Relaxed structures: Cu2ZnSnO4

One point defect at a time was put into Cu2ZnSnO4: Zn vacancy; Sn vacancy; Zn-on-Sn antisite. The perfect cell has 32 atoms. Its lattice was held, and the atoms relaxed.

A neutral Zn vacancy in Cu2ZnSnO4 (C2/m), 32-atom cell, spin-polarized, relaxed in r2SCAN:
{"group": "P-1", "cell": {"a": 7.457, "b": 7.53, "c": 8.347, "alpha": 67.12, "beta": 76.67, "gamma": 67.69}, "sites": [["Cu", "2i", 0.0343, 0.9703, 0.1739], ["Cu", "2i", 0.1951, 0.7937, 0.5807], ["Cu", "2i", 0.3021, 0.703, 0.911], ["Cu", "2i", 0.4507, 0.535, 0.3364], ["O", "2i", 0.0453, 0.6273, 0.6627], ["O", "2i", 0.0875, 0.2223, 0.7294], ["O", "2i", 0.1665, 0.5236, 0.0255], ["O", "2i", 0.1796, 0.1324, 0.0989], ["O", "2i", 0.2917, 0.3791, 0.4161], ["O", "2i", 0.3305, 0.9762, 0.4774], ["O", "2i", 0.4104, 0.2903, 0.7603], ["O", "2i", 0.459, 0.8541, 0.8207], ["Sn", "2i", 0.1319, 0.3701, 0.8781], ["Sn", "2i", 0.3811, 0.1221, 0.6302], ["Zn", "1g", 0, 0.5, 0.5], ["Zn", "2i", 0.2514, 0.2475, 0.2485]]}

A neutral Zn vacancy in Cu2ZnSnO4 (C2/m), 32-atom cell, spin-polarized, relaxed in PBEsol:
{"group": "P-1", "cell": {"a": 7.441, "b": 7.519, "c": 8.354, "alpha": 67.04, "beta": 76.68, "gamma": 67.89}, "sites": [["Cu", "2i", 0.0316, 0.973, 0.1744], ["Cu", "2i", 0.1959, 0.7922, 0.5835], ["Cu", "2i", 0.3018, 0.7035, 0.9069], ["Cu", "2i", 0.4551, 0.5307, 0.3391], ["O", "2i", 0.0437, 0.6279, 0.6619], ["O", "2i", 0.0865, 0.2225, 0.7283], ["O", "2i", 0.1681, 0.5232, 0.0256], ["O", "2i", 0.1808, 0.1313, 0.1003], ["O", "2i", 0.2915, 0.38, 0.4153], ["O", "2i", 0.3287, 0.9766, 0.4771], ["O", "2i", 0.4113, 0.2899, 0.7613], ["O", "2i", 0.4607, 0.8529, 0.8212], ["Sn", "2i", 0.1311, 0.3697, 0.8783], ["Sn", "2i", 0.3814, 0.1221, 0.6301], ["Zn", "1g", 0, 0.5, 0.5], ["Zn", "2i", 0.2509, 0.2481, 0.2489]]}

A neutral Zn vacancy in Cu2ZnSnO4 (C2/m), 32-atom cell, spin-polarized, relaxed in r2SCAN+D3(BJ):
{"group": "P-1", "cell": {"a": 7.435, "b": 7.508, "c": 8.307, "alpha": 67.06, "beta": 76.74, "gamma": 67.55}, "sites": [["Cu", "2i", 0.036, 0.9685, 0.1742], ["Cu", "2i", 0.1949, 0.7944, 0.5799], ["Cu", "2i", 0.3024, 0.7025, 0.913], ["Cu", "2i", 0.4496, 0.5364, 0.3356], ["O", "2i", 0.0458, 0.6276, 0.6623], ["O", "2i", 0.0873, 0.2229, 0.7291], ["O", "2i", 0.1663, 0.5236, 0.0264], ["O", "2i", 0.1815, 0.1302, 0.0997], ["O", "2i", 0.2918, 0.3796, 0.416], ["O", "2i", 0.3301, 0.9769, 0.4774], ["O", "2i", 0.4121, 0.2885, 0.762], ["O", "2i", 0.4597, 0.8531, 0.8228], ["Sn", "2i", 0.1329, 0.3695, 0.8786], ["Sn", "2i", 0.3816, 0.1215, 0.6311], ["Zn", "1g", 0, 0.5, 0.5], ["Zn", "2i", 0.2508, 0.2479, 0.249]]}

A neutral Sn vacancy in Cu2ZnSnO4 (C2/m), 32-atom cell, spin-polarized, relaxed in r2SCAN:
{"group": "P-1", "cell": {"a": 7.457, "b": 7.53, "c": 8.347, "alpha": 67.12, "beta": 76.67, "gamma": 67.69}, "sites": [["Cu", "2i", 0.0453, 0.9458, 0.7096], ["Cu", "2i", 0.173, 0.831, 0.0537], ["Cu", "2i", 0.3207, 0.669, 0.4276], ["Cu", "2i", 0.4555, 0.5447, 0.826], ["O", "2i", 0.0344, 0.6521, 0.1454], ["O", "2i", 0.0783, 0.2414, 0.2115], ["O", "2i", 0.1711, 0.5077, 0.5367], ["O", "2i", 0.175, 0.1214, 0.6071], ["O", "2i", 0.2875, 0.4017, 0.8952], ["O", "2i", 0.3271, 0.9909, 0.9646], ["O", "2i", 0.3946, 0.3064, 0.245], ["O", "2i", 0.4532, 0.8434, 0.3264], ["Sn", "1c", 0, 0.5, 0], ["Sn", "2i", 0.2583, 0.2425, 0.7421], ["Zn", "2i", 0.128, 0.3585, 0.3837], ["Zn", "2i", 0.3762, 0.1147, 0.1376]]}

A neutral Sn vacancy in Cu2ZnSnO4 (C2/m), 32-atom cell, spin-polarized, relaxed in PBEsol:
{"group": "P-1", "cell": {"a": 7.441, "b": 7.519, "c": 8.354, "alpha": 67.04, "beta": 76.68, "gamma": 67.89}, "sites": [["Cu", "2i", 0.0485, 0.9453, 0.7082], ["Cu", "2i", 0.1763, 0.8277, 0.0538], ["Cu", "2i", 0.3165, 0.6721, 0.4223], ["Cu", "2i", 0.459, 0.5436, 0.8296], ["O", "2i", 0.0345, 0.6512, 0.1473], ["O", "2i", 0.0765, 0.2398, 0.2135], ["O", "2i", 0.1689, 0.5102, 0.5343], ["O", "2i", 0.1768, 0.1221, 0.6048], ["O", "2i", 0.2897, 0.3999, 0.8968], ["O", "2i", 0.3288, 0.9898, 0.9661], ["O", "2i", 0.3923, 0.3033, 0.2467], ["O", "2i", 0.4502, 0.845, 0.3248], ["Sn", "1c", 0, 0.5, 0], ["Sn", "2i", 0.2593, 0.2427, 0.7422], ["Zn", "2i", 0.1302, 0.3604, 0.3808], ["Zn", "2i", 0.3769, 0.1188, 0.1352]]}

A neutral Sn vacancy in Cu2ZnSnO4 (C2/m), 32-atom cell, spin-polarized, relaxed in r2SCAN+D3(BJ):
{"group": "P-1", "cell": {"a": 7.435, "b": 7.508, "c": 8.307, "alpha": 67.06, "beta": 76.74, "gamma": 67.55}, "sites": [["Cu", "2i", 0.0465, 0.9454, 0.7077], ["Cu", "2i", 0.1742, 0.8296, 0.0548], ["Cu", "2i", 0.3196, 0.6704, 0.4273], ["Cu", "2i", 0.456, 0.5438, 0.8266], ["O", "2i", 0.0346, 0.6517, 0.1464], ["O", "2i", 0.0779, 0.241, 0.2123], ["O", "2i", 0.1706, 0.5085, 0.5361], ["O", "2i", 0.1773, 0.1199, 0.6058], ["O", "2i", 0.2881, 0.4001, 0.896], ["O", "2i", 0.3277, 0.9899, 0.9654], ["O", "2i", 0.3957, 0.3053, 0.2461], ["O", "2i", 0.4523, 0.8446, 0.3278], ["Sn", "1c", 0, 0.5, 0], ["Sn", "2i", 0.2589, 0.2418, 0.7417], ["Zn", "2i", 0.1292, 0.3591, 0.3828], ["Zn", "2i", 0.3764, 0.1161, 0.1374]]}

A neutral Zn-on-Sn antisite in Cu2ZnSnO4 (C2/m), 32-atom cell, spin-polarized, relaxed in r2SCAN:
{"group": "P-1", "cell": {"a": 7.457, "b": 7.53, "c": 8.347, "alpha": 67.12, "beta": 76.67, "gamma": 67.69}, "sites": [["Cu", "2i", 0.07, 0.9251, 0.7077], ["Cu", "2i", 0.1767, 0.8311, 0.0491], ["Cu", "2i", 0.3241, 0.6688, 0.4478], ["Cu", "2i", 0.4316, 0.5821, 0.7956], ["O", "2i", 0.0395, 0.6497, 0.1473], ["O", "2i", 0.0779, 0.2425, 0.2115], ["O", "2i", 0.1672, 0.5106, 0.5386], ["O", "2i", 0.2009, 0.1068, 0.6049], ["O", "2i", 0.2896, 0.4035, 0.8959], ["O", "2i", 0.3278, 0.9952, 0.9663], ["O", "2i", 0.416, 0.2586, 0.2855], ["O", "2i", 0.4588, 0.8473, 0.3447], ["Sn", "1c", 0, 0.5, 0], ["Sn", "2i", 0.254, 0.248, 0.7468], ["Zn", "1f", 0.5, 0, 0.5], ["Zn", "2i", 0.1318, 0.3643, 0.3797], ["Zn", "2i", 0.3779, 0.121, 0.134]]}

A neutral Zn-on-Sn antisite in Cu2ZnSnO4 (C2/m), 32-atom cell, spin-polarized, relaxed in PBEsol:
{"group": "P-1", "cell": {"a": 7.441, "b": 7.519, "c": 8.354, "alpha": 67.04, "beta": 76.68, "gamma": 67.89}, "sites": [["Cu", "2i", 0.0699, 0.9252, 0.7087], ["Cu", "2i", 0.1744, 0.8334, 0.0474], ["Cu", "2i", 0.3235, 0.6698, 0.4475], ["Cu", "2i", 0.4317, 0.583, 0.7954], ["O", "2i", 0.0404, 0.6492, 0.1484], ["O", "2i", 0.0792, 0.2414, 0.2124], ["O", "2i", 0.1662, 0.5119, 0.5371], ["O", "2i", 0.2018, 0.1061, 0.6036], ["O", "2i", 0.2918, 0.4031, 0.8965], ["O", "2i", 0.3288, 0.9948, 0.9671], ["O", "2i", 0.416, 0.2573, 0.2864], ["O", "2i", 0.4572, 0.8494, 0.3458], ["Sn", "1c", 0, 0.5, 0], ["Sn", "2i", 0.2545, 0.2482, 0.7462], ["Zn", "1f", 0.5, 0, 0.5], ["Zn", "2i", 0.131, 0.3648, 0.3795], ["Zn", "2i", 0.3779, 0.1217, 0.1328]]}

A neutral Zn-on-Sn antisite in Cu2ZnSnO4 (C2/m), 32-atom cell, spin-polarized, relaxed in r2SCAN+D3(BJ):
{"group": "P-1", "cell": {"a": 7.435, "b": 7.508, "c": 8.307, "alpha": 67.06, "beta": 76.74, "gamma": 67.55}, "sites": [["Cu", "2i", 0.0697, 0.9256, 0.7064], ["Cu", "2i", 0.1774, 0.83, 0.0501], ["Cu", "2i", 0.3233, 0.67, 0.4471], ["Cu", "2i", 0.4321, 0.5808, 0.7966], ["O", "2i", 0.0399, 0.6491, 0.1481], ["O", "2i", 0.078, 0.2419, 0.2122], ["O", "2i", 0.167, 0.5114, 0.538], ["O", "2i", 0.2011, 0.1068, 0.6041], ["O", "2i", 0.2902, 0.4023, 0.8966], ["O", "2i", 0.3281, 0.9943, 0.9669], ["O", "2i", 0.4162, 0.2595, 0.2849], ["O", "2i", 0.4582, 0.8482, 0.3447], ["Sn", "1c", 0, 0.5, 0], ["Sn", "2i", 0.2541, 0.2476, 0.7465], ["Zn", "1f", 0.5, 0, 0.5], ["Zn", "2i", 0.1319, 0.365, 0.3791], ["Zn", "2i", 0.378, 0.1219, 0.1334]]}
